Relaxed structures: Ag3GeF7

A uniaxial stress strained Ag3GeF7 along [11-20]. Positive strain is tensile. Indices refer to the conventional cell of the ordered crystal (R3m). The atoms and the rest of the lattice relaxed, so that the only stress is the imposed one.

Ag3GeF7 (R3m), relaxed in PBEsol (Quantum ESPRESSO):
{"group": "R3m", "cell": {"a": 7.081, "c": 9.824}, "sites": [["Ag", "9b", 0.0566, 0.5283, 0.6678], ["F", "3a", 0, 0, 0.4262], ["F", "9b", 0.0966, 0.5483, 0.4211], ["F", "9b", 0.185, 0.37, 0.2429], ["Ge", "3a", 0, 0, 0.6253]]}

Ag3GeF7 (R3m), -3% uniaxial strain along [11-20], relaxed in PBEsol (Quantum ESPRESSO):
{"group": "Cm", "cell": {"a": 7.9, "b": 6.869, "c": 5.251, "beta": 95.97}, "sites": [["Ag", "2a", 0.1378, 0, 0.2651], ["Ag", "4b", 0.429, 0.2904, 0.8581], ["F", "2a", 0.3669, 0.5, 0.4796], ["F", "2a", 0.4321, 0, 0.5827], ["F", "2a", 0.4343, 0, 0.1385], ["F", "4b", 0.1499, 0.2699, 0.5715], ["F", "4b", 0.1953, 0.3188, 0.1253], ["Ge", "2a", 0.1273, 0.5, 0.3777]]}

Ag3GeF7 (R3m), -1.5% uniaxial strain along [11-20], relaxed in PBEsol (Quantum ESPRESSO):
{"group": "Cm", "cell": {"a": 7.809, "b": 6.975, "c": 5.244, "beta": 96.39}, "sites": [["Ag", "2a", 0.1392, 0, 0.2712], ["Ag", "4b", 0.4305, 0.2915, 0.8592], ["F", "2a", 0.3699, 0.5, 0.4808], ["F", "2a", 0.4288, 0, 0.5774], ["F", "2a", 0.4311, 0, 0.1319], ["F", "4b", 0.1501, 0.274, 0.5722], ["F", "4b", 0.1951, 0.3204, 0.1265], ["Ge", "2a", 0.1262, 0.5, 0.376]]}

Ag3GeF7 (R3m), +1.5% uniaxial strain along [11-20], relaxed in PBEsol (Quantum ESPRESSO):
{"group": "Cm", "cell": {"a": 7.635, "b": 7.188, "c": 5.235, "beta": 97.06}, "sites": [["Ag", "2a", 0.1392, 0, 0.2787], ["Ag", "4b", 0.4335, 0.2933, 0.8616], ["F", "2a", 0.3764, 0.5, 0.4836], ["F", "2a", 0.423, 0, 0.57], ["F", "2a", 0.4244, 0, 0.1225], ["F", "4b", 0.1509, 0.2817, 0.5728], ["F", "4b", 0.1952, 0.3247, 0.1282], ["Ge", "2a", 0.1245, 0.5, 0.3734]]}

Ag3GeF7 (R3m), +3% uniaxial strain along [11-20], relaxed in PBEsol (Quantum ESPRESSO):
{"group": "Cm", "cell": {"a": 7.558, "b": 7.294, "c": 5.231, "beta": 97.38}, "sites": [["Ag", "2a", 0.1383, 0, 0.2802], ["Ag", "4b", 0.435, 0.2932, 0.8627], ["F", "2a", 0.3785, 0.5, 0.4869], ["F", "2a", 0.4211, 0, 0.1208], ["F", "2a", 0.422, 0, 0.5701], ["F", "4b", 0.1508, 0.2837, 0.5708], ["F", "4b", 0.1957, 0.3275, 0.1278], ["Ge", "2a", 0.1239, 0.5, 0.3727]]}

Ag3GeF7 (R3m), +3% uniaxial strain along [11-20], other dimensions held, relaxed in PBEsol (Quantum ESPRESSO):
{"group": "Cm", "cell": {"a": 7.721, "b": 7.294, "c": 5.238, "beta": 96.72}, "sites": [["Ag", "2a", 0.1422, 0, 0.283], ["Ag", "4b", 0.4331, 0.2916, 0.8608], ["F", "2a", 0.3748, 0.5, 0.4824], ["F", "2a", 0.4242, 0, 0.5712], ["F", "2a", 0.426, 0, 0.1241], ["F", "4b", 0.1504, 0.2845, 0.5722], ["F", "4b", 0.1938, 0.326, 0.1271], ["Ge", "2a", 0.1249, 0.5, 0.3725]]}
